Crystal record: Zr6CAs5 (C2/m)

Zr6CAs5 was built from Ti6CN5 (C2/m; itself made from TiN by substitution) by replacing Ti by Zr, then replacing N by As.

VASP relaxed the cell in PBEsol, with PBE PAW potentials (C, As, Zr_sv), a 520 eV cutoff, Gaussian smearing of 0.1 eV. A copy was also relaxed with the machine-learned potential SevenNet-l3i5.

Computing times, on virtual CPUs of a shared server
Method | k-points | One run
PBEsol (VASP) | 6×6×5 | 2.8 min on 6 CPUs
SevenNet-l3i5 | n/a | 1 s on 1 CPU
One run is the wall time to compute the 12-atom cell from scratch, at fixed geometry with those k-points, plus any analysis of its bands, orbitals and charges, which differs between methods.

The density of states is a broadened average over interpolated bands, and can be 20% or more from the value at the Fermi level itself. The orbitals' densities at the program's own Fermi level add up to more than the PBEsol density of states. Two such values in three are over 10% too low, and some by half. The formation energy's elemental references include diamond-cubic C.

Monoclinic, C2/m (No. 12), with a = 6.522 Å, b = 11.221 Å, c = 6.481 Å, β = 109.3°
C 2c (0, 0, 1/2)
As 2b (0, 1/2, 0), 4g (0, 0.1792, 0), 4h (0, 0.3362, 1/2)
Zr 4i (0.215, 0, 0.268), 8j (0.281, 0.3531, 0.279)

Property | PBEsol | SevenNet-l3i5
Formation energy (eV/atom) | −1.109 | −1.073
Volume per atom (Å³) | 18.65 | 19.37
Bulk modulus (GPa) | n/a | 108
Density of states within 0.4 eV of E_F (states/eV per atom) | 0.35 | n/a

It has no band gap in PBEsol, and the states at the Fermi level are mainly Zr d.

At 0 K, SevenNet-l3i5 finds no imaginary vibration at the zone centre.